Relaxed structures: Ge7Si5

The amount of P in Ge7Si5 was varied, by putting it in place of one Si atom (site 1 of 5) in cells of 36, 24 and 12 atoms. In each cell the atoms and the lattice relaxed.

P substituting for Si (site 1 of 5) in Ge7Si5 (Cm), 6.67% P, relaxed in PBE (GPAW):
36
Lattice="-1.8345 3.97 7.7798 -6.8337 1.9913 -7.7723 -8.6878 -5.9898 0.024" pbc="T T T"
Ge -10.028 -0.006 -6.519
Ge -5.965 1.982 -5.537
Ge -13.204 -2.032 -5.22
Ge -9.098 0.003 -4.2
Si -7.756 -1.996 -3.872
Si -7.733 1.988 -3.874
Ge -12.38 -1.998 -2.863
Ge -3.681 -0.005 -2.855
Ge -10.95 -3.984 -2.521
Ge -10.934 -0.031 -2.525
Ge -6.849 -1.993 -1.602
Ge -15.545 -0.025 -1.582
Ge -6.866 1.992 -1.591
Si -14.182 -2.012 -1.233
Si -5.498 0.011 -1.235
Si -10.02 -3.991 -0.284
Si -10.006 -0.024 -0.289
Si -10.007 3.963 -0.302
P -8.731 -2.012 0.008
Si -0.042 0 -0.017
Si -8.71 1.968 0.013
Si -13.257 -2.011 0.949
Si -4.546 -0.001 0.928
Si -13.219 1.967 0.937
Ge -11.868 -0.04 1.275
Ge -3.19 2.003 1.259
Ge -7.794 -2.011 2.274
Ge -7.794 1.979 2.269
Ge -6.357 -0.008 2.56
Ge -6.361 3.971 2.576
Ge -10.941 -0.019 3.59
Ge -2.261 1.982 3.574
Si -9.599 -2.014 3.91
Ge -5.529 -0.021 4.923
Ge -4.102 1.971 5.242
Si -7.343 -0.035 6.545

P substituting for Si (site 1 of 5) in Ge7Si5 (Cm), 10% P, relaxed in PBE (GPAW):
24
Lattice="-0.0034 8.0461 -0.0018 1.8347 0.001 -7.7797 -8.5827 -2.0079 0.0315" pbc="T T T"
Si -2.649 4.028 -6.853
Si -2.671 0 -6.842
Ge -1.32 2.004 -6.525
Ge -1.318 6.048 -6.525
Ge -5.877 2.018 -5.512
Ge -5.885 6.03 -5.496
Ge -4.479 0.007 -5.218
Ge -4.452 4.02 -5.211
Ge -0.417 2.021 -4.207
Ge -0.408 6.028 -4.209
Si 0.898 0.004 -3.896
Si -7.65 2.014 -3.856
Ge -3.657 -0.018 -2.865
Ge -3.637 4.043 -2.843
Ge -2.249 1.999 -2.53
Ge -2.226 6.05 -2.527
Ge -6.789 2.015 -1.576
Ge -6.795 6.036 -1.594
Si -5.459 0.006 -1.229
Si -5.455 4.022 -1.228
Si -1.293 2.016 -0.304
Si -1.284 6.035 -0.299
P -0.073 0.005 -0.009
Si -0.042 4.023 -0.009

P substituting for Si (site 1 of 5) in Ge7Si5 (Cm), 20% P, relaxed in PBE (GPAW):
12
Lattice="0 4.0115 0 -1.8548 0 7.8665 8.5001 -2.0057 -0.0732" pbc="T T T"
Si 4.049 2.006 0.878
Ge 5.393 0 1.204
Ge 0.84 0 2.278
Ge 2.269 2.006 2.545
Ge 6.239 0 3.54
Si 7.563 2.006 3.852
Ge 3.029 2.006 4.941
Ge 4.456 0 5.264
Ge -0.092 0 6.204
Si 1.234 2.006 6.588
Si 5.397 0 7.501
P 6.603 2.006 7.793
